Relaxed structures: Cu7Al3

Films of Cu7Al3 with (100) faces were cut to different thicknesses. Each has the bulk's composition, and bare surfaces. Indices refer to the conventional cell of the ordered crystal (C2/m). On the cubic axes of the simpler crystal in which Al and Cu aren't told apart, (100) is of the type {110}. The in-plane lattice was held at the bulk's, and all atoms relaxed.

Cu7Al3 (C2/m), relaxed in r2SCAN:
{"group": "C2/m", "cell": {"a": 13.242, "b": 3.757, "c": 5.116, "beta": 105.79}, "sites": [["Al", "2c", 0, 0, 0.5], ["Al", "4i", 0.1964, 0, 0.1136], ["Cu", "2a", 0, 0, 0], ["Cu", "4i", 0.0983, 0.5, 0.3052], ["Cu", "4i", 0.1013, 0.5, 0.8063], ["Cu", "4i", 0.2005, 0, 0.6089]]}

Cu7Al3 (C2/m), relaxed in r2SCAN+D4:
{"group": "C2/m", "cell": {"a": 13.184, "b": 3.741, "c": 5.094, "beta": 105.76}, "sites": [["Al", "2c", 0, 0, 0.5], ["Al", "4i", 0.1965, 0, 0.1134], ["Cu", "2a", 0, 0, 0], ["Cu", "4i", 0.0984, 0.5, 0.3052], ["Cu", "4i", 0.1013, 0.5, 0.8063], ["Cu", "4i", 0.2005, 0, 0.6088]]}

The (100) surface of Cu7Al3 (C2/m), 6.4 Å film, relaxed in r2SCAN:
10
Lattice="3.7571 0 0 0 5.1157 0 0 0 18.1193" pbc="T T F"
Al 1.879 1.706 6.554
Cu 1.879 4.264 6.622
Cu 0 0.431 7.737
Cu 0 2.981 7.737
Cu 1.879 1.706 9.06
Al 1.879 4.264 9.06
Cu 0 0.431 10.382
Cu 0 2.981 10.382
Cu 1.879 4.264 11.497
Al 1.879 1.706 11.565

The (100) surface of Cu7Al3 (C2/m), 6.4 Å film, relaxed in PBEsol:
10
Lattice="3.7223 0 0 0 5.1167 0 0 0 18.1193" pbc="T T F"
Al 1.861 1.707 6.546
Cu 1.861 4.265 6.622
Cu 0 0.432 7.741
Cu 0 2.981 7.741
Cu 1.861 1.707 9.06
Al 1.861 4.265 9.06
Cu 0 0.432 10.378
Cu 0 2.981 10.378
Cu 1.861 4.265 11.498
Al 1.861 1.707 11.573

The (100) surface of Cu7Al3 (C2/m), 6.4 Å film, relaxed in r2SCAN+D4:
10
Lattice="3.7417 0 0 0 5.0936 0 0 0 18.1193" pbc="T T F"
Al 1.871 1.699 6.554
Cu 1.871 4.246 6.622
Cu 0 0.43 7.741
Cu 0 2.968 7.741
Cu 1.871 1.699 9.06
Al 1.871 4.246 9.06
Cu 0 0.43 10.378
Cu 0 2.968 10.378
Cu 1.871 4.246 11.498
Al 1.871 1.699 11.566

The (100) surface of Cu7Al3 (C2/m), 12.8 Å film, relaxed in r2SCAN:
20
Lattice="3.7571 0 0 0 5.1157 0 0 0 24.5029" pbc="T T F"
Al 1.879 1.618 6.597
Cu 1.879 4.178 6.623
Cu 0 0.364 7.707
Cu 0 2.911 7.734
Cu 1.879 1.697 9.097
Al 1.879 4.255 9.058
Cu 0 0.466 10.302
Cu 0 3.031 10.335
Al 1.879 1.791 11.579
Cu 1.879 4.392 11.601
Cu 0 0.727 12.902
Al 0 3.328 12.924
Cu 1.879 2.088 14.168
Cu 1.879 4.653 14.2
Al 0 0.864 15.445
Cu 0 3.423 15.405
Cu 1.879 2.209 16.769
Cu 1.879 4.755 16.796
Cu 0 0.941 17.88
Al 0 3.501 17.906

The (100) surface of Cu7Al3 (C2/m), 12.8 Å film, relaxed in PBEsol:
20
Lattice="3.7223 0 0 0 5.1167 0 0 0 24.5029" pbc="T T F"
Al 1.861 1.758 6.57
Cu 1.861 4.319 6.618
Cu 0 0.492 7.707
Cu 0 3.041 7.727
Cu 1.861 1.792 9.076
Al 1.861 4.35 9.058
Cu 0 0.527 10.296
Cu 0 3.091 10.33
Al 1.861 1.806 11.565
Cu 1.861 4.409 11.607
Cu 0 0.712 12.896
Al 0 3.314 12.938
Cu 1.861 2.029 14.173
Cu 1.861 4.594 14.207
Al 0 0.77 15.445
Cu 0 3.328 15.427
Cu 1.861 2.079 16.776
Cu 1.861 4.628 16.795
Cu 0 0.802 17.885
Al 0 3.362 17.933

The (100) surface of Cu7Al3 (C2/m), 12.8 Å film, relaxed in r2SCAN+D4:
20
Lattice="3.7417 0 0 0 5.0936 0 0 0 24.5029" pbc="T T F"
Al 1.871 1.616 6.605
Cu 1.871 4.164 6.637
Cu 0 0.366 7.729
Cu 0 2.902 7.754
Cu 1.871 1.689 9.106
Al 1.871 4.236 9.072
Cu 0 0.464 10.314
Cu 0 3.017 10.345
Al 1.871 1.783 11.581
Cu 1.871 4.372 11.605
Cu 0 0.725 12.898
Al 0 3.314 12.922
Cu 1.871 2.08 14.158
Cu 1.871 4.633 14.189
Al 0 0.861 15.431
Cu 0 3.409 15.397
Cu 1.871 2.195 16.749
Cu 1.871 4.731 16.773
Cu 0 0.933 17.866
Al 0 3.481 17.898

The (100) surface of Cu7Al3 (C2/m), 19.2 Å film, relaxed in r2SCAN:
30
Lattice="3.7571 0 0 0 5.1157 0 0 0 30.8865" pbc="T T F"
Al 1.879 1.818 6.591
Cu 1.879 4.371 6.618
Cu 0 0.537 7.711
Cu 0 3.087 7.717
Cu 1.879 1.812 9.085
Al 1.879 4.368 9.058
Cu 0 0.535 10.298
Cu 0 3.101 10.323
Al 1.879 1.823 11.566
Cu 1.879 4.416 11.61
Cu 0 0.732 12.887
Al 0 3.333 12.937
Cu 1.879 2.076 14.14
Cu 1.879 4.639 14.194
Al 0 0.855 15.443
Cu 0 3.413 15.443
Cu 1.879 2.187 16.692
Cu 1.879 4.749 16.747
Al 0 3.493 17.949
Cu 0 0.978 18
Cu 1.879 2.409 19.277
Al 1.879 5.003 19.32
Cu 0 1.175 20.588
Cu 0 3.725 20.563
Al 1.879 2.458 21.829
Cu 1.879 5.014 21.802
Cu 0 1.173 23.176
Cu 0 3.739 23.17
Cu 1.879 2.454 24.268
Al 1.879 5.007 24.295

The (100) surface of Cu7Al3 (C2/m), 19.2 Å film, relaxed in PBEsol:
30
Lattice="3.7223 0 0 0 5.1167 0 0 0 30.8865" pbc="T T F"
Al 1.861 1.853 6.566
Cu 1.861 4.407 6.615
Cu 0 0.575 7.708
Cu 0 3.126 7.716
Cu 1.861 1.859 9.068
Al 1.861 4.415 9.055
Cu 0 0.581 10.292
Cu 0 3.147 10.32
Al 1.861 1.856 11.555
Cu 1.861 4.455 11.607
Cu 0 0.762 12.885
Al 0 3.367 12.94
Cu 1.861 2.09 14.14
Cu 1.861 4.654 14.194
Al 0 0.855 15.443
Cu 0 3.414 15.443
Cu 1.861 2.173 16.693
Cu 1.861 4.738 16.746
Al 0 3.46 17.947
Cu 0 0.948 18.001
Cu 1.861 2.372 19.28
Al 1.861 4.971 19.332
Cu 0 1.129 20.594
Cu 0 3.68 20.567
Al 1.861 2.412 21.831
Cu 1.861 4.968 21.818
Cu 0 1.135 23.179
Cu 0 3.701 23.17
Cu 1.861 2.42 24.272
Al 1.861 4.975 24.32

The (100) surface of Cu7Al3 (C2/m), 19.2 Å film, relaxed in r2SCAN+D4:
30
Lattice="3.7417 0 0 0 5.0936 0 0 0 30.8865" pbc="T T F"
Al 1.871 1.781 6.618
Cu 1.871 4.323 6.651
Cu 0 0.507 7.75
Cu 0 3.046 7.757
Cu 1.871 1.78 9.112
Al 1.871 4.326 9.09
Cu 0 0.514 10.327
Cu 0 3.068 10.352
Al 1.871 1.802 11.586
Cu 1.871 4.384 11.63
Cu 0 0.72 12.901
Al 0 3.309 12.949
Cu 1.871 2.063 14.148
Cu 1.871 4.614 14.199
Al 0 0.851 15.443
Cu 0 3.398 15.443
Cu 1.871 2.182 16.687
Cu 1.871 4.734 16.739
Al 0 3.487 17.937
Cu 0 0.982 17.986
Cu 1.871 2.412 19.256
Al 1.871 4.995 19.3
Cu 0 3.728 20.535
Cu 0 1.189 20.559
Al 1.871 2.471 21.797
Cu 1.871 5.016 21.774
Cu 0 1.196 23.136
Cu 0 3.75 23.129
Cu 1.871 2.473 24.236
Al 1.871 5.015 24.268
